Monoclinic Co3OsGa from first principles

This crystal was derived from Fe4Al (I4/m) by replacing Fe by Os, then replacing Al by Ga, then replacing 75% of the Os by Co in an ordered pattern.

How was it computed?
VASP relaxed the cell in PBEsol, with PBE PAW potentials (Co, Ga_d, Os), a 450 eV cutoff, Gaussian smearing of 0.1 eV. A copy was also relaxed with the machine-learned potential MACE-MPA-0 and optPBE-vdW (VASP).

Computing times, on virtual CPUs of a shared Intel Xeon server
Method | k-points | One run
PBEsol (VASP) | 10×10×10 | 3.4 min on 4 CPUs
optPBE-vdW (VASP) | 10×10×10 | 4.5 min on 4 CPUs
MACE-MPA-0 | n/a | under 1 s on 1 CPU
One run is the wall time to compute the 5-atom cell from scratch, at fixed geometry with those k-points, plus any analysis of its bands, orbitals and charges, which differs between methods.

optPBE-vdW is a nonlocal van der Waals functional whose exchange was fitted to molecular dimers. The density of states is a broadened average over interpolated bands, and can be 20% or more from the value at the Fermi level itself. The spins were started parallel, and another order may lie lower.

What does the calculation predict?
Property | PBEsol | MACE-MPA-0 | optPBE-vdW
Formation energy (eV/atom) | 0.001 | 0.035 | 0.036
Spin moment per atom (μB) | 0.09 | n/a | 0.17
Volume per atom (Å³) | 11.45 | 12.04 | 12.01
Bulk modulus (GPa) | n/a | 182 | n/a
Density of states within 0.4 eV of E_F (states/eV per atom) | 1.23 | n/a | 1.28

It has no band gap in PBEsol, and the states at the Fermi level are mainly Co d and Os d. r2SCAN in the program GPAW has no result, as it relaxes the crystal to another structure.

What is known of its stability?
At 0 K, MACE-MPA-0 finds no imaginary vibration in a supercell of 40 atoms.

Where are the atoms?
The crystal is monoclinic (Cm). Its primitive cell in POSCAR format:
Co3OsGa
1.0
-2.8573 2.8332 1.7794
2.8573 -2.8332 1.7794
2.839 2.8148 -1.7794
Ga Co Os
1 3 1
Direct
0.9934 0.9875 0.9809
0.1946 0.4078 0.6025
0.7987 0.5979 0.3965
0.608 0.1926 0.8006
0.4053 0.8142 0.2195